Relaxed structures from a DFT study of Mn on Ge's site in GeSi (F-43m)

They can include metastable forms and reference structures, such as a clean host or a free molecule. Learned potentials proposed many of the starting structures, and made any amorphous part.

A periodic cell (Ge26MnSi27, charge -1, net moment 4 μB), relaxed in HSE06:
54
Lattice="-8.3202 0 8.3202 0 8.3202 8.3202 -8.3202 8.3202 0" pbc="T T T"
Ge -2.738 0.015 2.742
Si -6.926 6.95 4.146
Si -4.163 4.171 4.157
Si -9.694 9.724 4.16
Ge -2.785 2.765 5.546
Ge -0.003 5.517 5.518
Ge -5.543 5.56 5.548
Ge -8.319 8.316 5.548
Si -6.927 4.156 6.927
Si -9.708 6.932 6.934
Si -4.136 6.951 6.927
Si -12.498 9.715 6.949
Si -6.926 9.714 6.929
Si -9.711 12.477 6.926
Ge -8.323 5.53 8.318
Ge -11.101 8.312 8.319
Ge -5.537 8.319 8.317
Ge -8.318 11.093 8.318
Ge -11.1 13.848 8.323
Ge -5.543 13.849 8.313
Mn -8.298 16.601 8.32
Ge -13.872 11.098 8.351
Si -9.718 4.159 9.714
Si -12.507 6.95 9.71
Si -6.933 6.935 9.696
Si -15.276 9.721 9.705
Si -9.711 9.711 9.703
Si -4.147 9.726 9.691
Si -12.488 12.479 9.703
Si -6.926 12.478 9.71
Si -9.701 15.177 9.71
Ge -11.1 5.564 11.091
Ge -5.541 5.554 11.094
Ge -8.321 8.315 11.088
Ge -13.879 8.371 11.085
Ge -16.618 11.104 11.096
Ge -11.094 11.095 11.099
Ge -5.547 11.08 11.098
Ge -8.317 13.846 11.105
Si -9.714 6.952 12.491
Si -12.479 9.694 12.479
Si -6.953 9.718 12.489
Si -15.254 12.477 12.466
Si -9.696 12.481 12.49
Si -12.473 15.273 12.479
Ge -5.58 8.325 13.89
Ge -11.08 8.37 13.873
Ge -13.855 11.097 13.861
Ge -8.349 11.096 13.872
Ge -11.097 13.863 13.864
Si -15.269 15.163 15.237
Si -9.683 9.704 15.268
Si -12.468 12.478 15.265
Ge -11.081 11.092 16.608

A periodic cell (Ge26MnSi27, charge +1, atomic moments summing to 2.5 μB), relaxed in r2SCAN:
54
Lattice="-8.3202 0 8.3202 0 8.3202 8.3202 -8.3202 8.3202 0" pbc="T T T"
Ge -2.761 2.771 0.027
Ge -5.534 5.541 0.019
Ge -2.79 0.038 2.788
Ge -5.549 2.789 2.771
Ge -0.029 2.777 2.766
Ge -8.307 5.54 2.79
Ge -2.788 5.56 2.783
Si -4.161 4.164 4.161
Si -6.935 6.952 4.164
Si -9.705 9.715 4.176
Ge -5.532 0.037 5.529
Ge -2.772 2.787 5.548
Ge -0.02 5.541 5.527
Ge -5.537 5.561 5.535
Ge -5.546 11.091 5.546
Ge -8.297 2.77 5.56
Ge -11.084 5.545 5.557
Ge -8.322 8.323 5.554
Si -6.928 4.184 6.924
Si -9.702 6.936 6.938
Si -4.166 6.956 6.931
Si -12.463 9.713 6.934
Si -6.93 9.711 6.931
Si -9.696 12.475 6.94
Ge -5.553 2.777 8.288
Ge -8.319 5.548 8.32
Ge -2.788 5.543 8.295
Ge -11.086 8.323 8.318
Ge -5.555 8.322 8.324
Ge -8.321 11.08 8.32
Mn -8.302 16.531 8.337
Si -9.714 4.186 9.713
Si -6.937 6.935 9.705
Si -12.477 6.954 9.706
Si -15.272 9.714 9.689
Si -9.709 9.71 9.711
Si -4.176 9.716 9.704
Si -12.489 12.47 9.717
Si -6.945 12.477 9.7
Si -9.751 15.227 9.75
Ge -5.554 5.545 11.086
Ge -13.874 8.335 11.089
Ge -8.317 8.324 11.088
Ge -11.093 11.091 11.096
Si -9.709 6.953 12.473
Si -12.478 9.712 12.482
Si -6.935 9.719 12.465
Si -15.243 12.468 12.469
Si -9.714 12.466 12.495
Si -12.478 15.227 12.482
Ge -11.082 8.336 13.876
Si -12.467 12.467 15.246
Si -15.212 15.226 15.207
Si -9.674 9.694 15.288

A periodic cell (Ge26MnSi27, charge -2, atomic moments summing to 4 μB), relaxed in r2SCAN:
54
Lattice="-8.3202 0 8.3202 0 8.3202 8.3202 -8.3202 8.3202 0" pbc="T T T"
Ge -5.556 2.789 2.766
Si -6.939 6.951 4.122
Si -9.711 9.722 4.142
Si -4.163 4.19 4.157
Ge -2.771 2.789 5.548
Ge -5.555 5.578 5.548
Ge -8.324 8.322 5.533
Si -6.928 4.155 6.926
Si -9.71 6.938 6.931
Si -4.128 6.947 6.936
Si -12.496 9.721 6.929
Si -6.933 9.713 6.93
Si -9.703 12.516 6.937
Ge -8.321 5.538 8.32
Ge -11.106 8.322 8.319
Ge -5.537 8.321 8.32
Ge -8.321 11.104 8.319
Mn -8.301 16.536 8.339
Ge -13.886 11.078 8.351
Ge -11.093 13.866 8.36
Si -9.714 4.154 9.714
Si -12.517 6.949 9.702
Si -6.931 6.936 9.709
Si -15.309 9.69 9.65
Si -9.708 9.713 9.71
Si -4.146 9.721 9.709
Si -12.491 12.465 9.685
Si -6.941 12.519 9.7
Si -9.723 15.267 9.712
Ge -11.09 5.578 11.088
Ge -8.317 8.32 11.106
Ge -13.896 8.382 11.063
Ge -16.608 11.078 11.074
Ge -11.101 11.09 11.108
Ge -13.866 13.849 11.096
Ge -8.365 13.874 11.086
Ge -11.1 16.614 11.098
Si -9.703 6.948 12.515
Si -12.474 9.673 12.487
Si -6.931 9.722 12.497
Si -15.276 12.467 12.471
Si -9.677 12.465 12.495
Si -12.477 15.263 12.482
Ge -11.056 8.377 13.905
Ge -13.853 11.091 13.859
Ge -8.354 11.069 13.895
Ge -11.091 13.845 13.868
Ge -16.599 13.869 13.87
Ge -13.861 16.614 13.859
Si -15.245 15.268 15.239
Si -9.634 9.667 15.327
Si -12.464 12.464 15.283
Ge -11.066 11.069 16.608
Ge -13.872 13.87 16.596

A periodic cell (Ge26MnSi27, charge -1, net moment 4 μB), relaxed in DD-RSH-CAM:
54
Lattice="-8.3202 0 8.3202 0 8.3202 8.3202 -8.3202 8.3202 0" pbc="T T T"
Ge -2.752 0.02 2.754
Si -6.926 6.953 4.145
Si -4.163 4.173 4.157
Si -9.695 9.725 4.16
Ge -2.783 2.77 5.547
Ge -5.545 5.561 5.548
Ge -8.32 8.316 5.546
Ge -5.571 0.011 5.561
Si -6.927 4.154 6.926
Si -9.708 6.931 6.931
Si -4.138 6.953 6.924
Si -12.494 9.717 6.946
Si -6.926 9.716 6.926
Si -9.708 12.482 6.928
Ge -8.322 5.532 8.315
Ge -11.099 8.313 8.317
Ge -5.541 8.317 8.315
Ge -13.87 11.098 8.349
Ge -8.319 11.09 8.316
Ge -11.109 13.844 8.319
Ge -5.535 13.845 8.314
Mn -8.302 16.586 8.337
Si -9.715 4.158 9.712
Si -6.934 6.934 9.698
Si -12.504 6.953 9.71
Si -15.258 9.734 9.717
Si -9.712 9.712 9.705
Si -4.153 9.724 9.69
Si -12.491 12.476 9.7
Si -6.931 12.481 9.706
Si -9.746 15.153 9.749
Ge -11.099 5.562 11.088
Ge -5.54 5.554 11.095
Ge -8.32 8.316 11.089
Ge -13.875 8.372 11.088
Ge -16.615 11.105 11.097
Ge -11.095 11.097 11.1
Ge -5.547 11.087 11.092
Ge -8.317 13.844 11.112
Si -9.715 6.952 12.489
Si -12.476 9.693 12.48
Si -6.95 9.722 12.484
Si -15.257 12.479 12.466
Si -9.692 12.475 12.494
Si -12.475 15.275 12.482
Ge -8.322 5.521 13.837
Ge -11.078 8.37 13.872
Ge -13.854 11.099 13.858
Ge -8.349 11.09 13.874
Ge -11.096 13.862 13.861
Si -15.232 15.152 15.21
Si -9.696 9.713 15.263
Si -12.465 12.477 15.265
Ge -11.085 11.093 16.61

A periodic cell (Ge26MnSi27, charge -1, atomic moments summing to 3.5 μB), relaxed in r2SCAN:
54
Lattice="-8.3202 0 8.3202 0 8.3202 8.3202 -8.3202 8.3202 0" pbc="T T T"
Ge -2.736 0.011 2.742
Si -6.929 6.947 4.146
Si -4.163 4.17 4.155
Si -9.696 9.723 4.158
Ge -2.788 2.764 5.546
Ge -5.541 5.563 5.547
Ge -8.32 8.319 5.546
Ge -8.319 13.846 5.527
Si -6.928 4.156 6.924
Si -9.705 6.933 6.935
Si -4.132 6.948 6.928
Si -12.499 9.711 6.948
Si -6.927 9.711 6.932
Si -9.711 12.475 6.924
Ge -8.323 5.529 8.319
Ge -11.102 8.313 8.319
Ge -5.536 8.316 8.316
Ge -13.873 11.099 8.345
Ge -8.318 11.095 8.319
Ge -11.089 13.855 8.326
Ge -5.552 13.853 8.307
Mn -8.299 16.605 8.328
Si -9.718 4.157 9.715
Si -12.513 6.949 9.706
Si -6.934 6.932 9.697
Si -15.288 9.709 9.688
Si -9.711 9.71 9.703
Si -4.145 9.719 9.692
Si -12.486 12.479 9.703
Si -6.927 12.478 9.712
Si -9.675 15.202 9.687
Ge -11.104 5.567 11.087
Ge -8.321 8.315 11.087
Ge -13.885 8.37 11.083
Ge -16.618 11.104 11.095
Ge -11.098 11.093 11.1
Ge -5.544 11.081 11.094
Ge -13.86 13.873 11.094
Ge -8.324 13.85 11.102
Si -9.712 6.947 12.489
Si -12.478 9.689 12.482
Si -6.95 9.716 12.486
Si -15.252 12.477 12.469
Si -9.701 12.479 12.491
Si -12.474 15.272 12.481
Ge -5.585 8.323 13.893
Ge -11.07 8.368 13.878
Ge -13.856 11.094 13.861
Ge -8.348 11.092 13.872
Ge -11.097 13.867 13.866
Si -9.663 9.688 15.286
Si -12.468 12.476 15.261
Si -15.293 15.192 15.262
Ge -11.078 11.089 16.611
